Monoclinic CrNbS2Se2 from first principles

The starting structure is that of PtS2 (P-3m1), with Pt replaced by equal parts of Cr and Nb and half of the S replaced by Se in one ordered arrangement.

How was it computed?
The geometry is from rev-vdW-DF2 (VASP, 500 eV cutoff) under symmetry constraints.

Computing times, on virtual CPUs of a shared server
Method | k-points | One run
rev-vdW-DF2 (VASP) | 6×11×7 | 3.7 min on 8 CPUs
One run is the wall time to compute the 6-atom cell from scratch, at fixed geometry with those k-points, plus any analysis of its bands, orbitals and charges, which differs between methods.

The density of states is a broadened average over interpolated bands, and can be 20% or more from the value at the Fermi level itself. The formation energy's elemental references include the S8 molecule. The spins were started parallel, and another order may lie lower.

What does the calculation predict?
Property | rev-vdW-DF2
Formation energy (eV/atom) | −0.798
Spin moment per atom (μB) | 0.41
Volume per atom (Å³) | 19.54
Density of states at E_F (states/eV per atom) | 0.44

It has no band gap in rev-vdW-DF2.

Where are the atoms?
The crystal is monoclinic, P2/m (No. 10), with a = 5.791 Å, b = 3.399 Å, c = 5.958 Å, β = 91.0°. Its sites are S 2n (0.159, 1/2, 0.234); Cr 1a (0, 0, 0); Se 2m (0.683, 0, 0.281); Nb 1e (1/2, 1/2, 0).